Relaxed structures: NaLiTaNbO6

One point defect at a time was put into NaLiTaNbO6: O vacancy (site 2 of 3); O vacancy (site 3 of 3). The perfect cell has 30 atoms. Its lattice was held, and the atoms relaxed.

A neutral O vacancy (site 2 of 3) in NaLiTaNbO6 (C2), 30-atom cell, relaxed in PBE (VASP):
29
Lattice="1.5263 -4.8718 5.3552 1.5263 4.8718 5.3552 -6.238 0 5.0919" pbc="T T T"
O 0.473 -2.017 4.133
O -1.612 0.128 4.149
Nb -1.051 -1.438 5.207
Ta -1.034 1.646 5.341
Nb 1.505 3.394 5.342
Ta 1.528 -3.257 5.42
O -2.591 -1.92 6.346
O -5.682 0.099 6.256
O -0.283 0.079 6.29
O -2.566 2.194 6.433
O -0.009 -2.696 6.497
O 0.011 2.849 6.545
Na -4.201 1.163 7.8
Na -1.563 -3.643 7.89
Li -4.182 -1.917 7.853
Li -1.58 3.008 7.881
Li 0.842 -1.75 7.964
Na 1.027 1.234 8.003
O -3.177 -2.782 9.33
O -3.329 2.76 9.27
O -0.528 -1.968 9.407
O -0.657 2.178 9.358
O -2.811 0.042 9.481
O 2.389 0.039 9.65
Nb -2.104 -1.479 10.506
Ta -2.129 1.62 10.544
O -1.408 0.102 11.564
O -3.657 -1.97 11.667
O -3.606 2.159 11.698

A neutral O vacancy (site 3 of 3) in NaLiTaNbO6 (C2), 30-atom cell, relaxed in PBE (VASP):
29
Lattice="1.5263 -4.8718 5.3552 1.5263 4.8718 5.3552 -6.238 0 5.0919" pbc="T T T"
O 0.458 -2.082 4.106
O 0.449 2.075 4.139
O -1.881 0.066 4.274
Nb -1.065 -1.487 5.161
Ta -1.054 1.588 5.306
Ta 1.529 -3.234 5.419
O -5.533 0.092 6.167
O -0.447 0.033 6.353
O -2.554 2.19 6.412
O -0.022 -2.738 6.504
O 0.062 2.851 6.492
Na -4.151 1.268 7.795
Na -1.612 -3.667 7.908
Li -1.634 3.042 7.883
Li 0.939 -1.907 8.028
Li -4.345 -1.818 7.975
Na 1.034 1.172 7.959
O -3.212 -2.716 9.296
O -0.639 2.196 9.292
O -3.194 2.884 9.306
O -0.571 -1.992 9.399
O -2.691 0.065 9.384
O 2.364 0.039 9.694
Nb -4.694 3.417 10.436
Nb -2.102 -1.445 10.477
Ta -2.077 1.638 10.515
O -3.665 -1.934 11.642
O -1.441 0.108 11.59
O -3.438 2.271 11.735
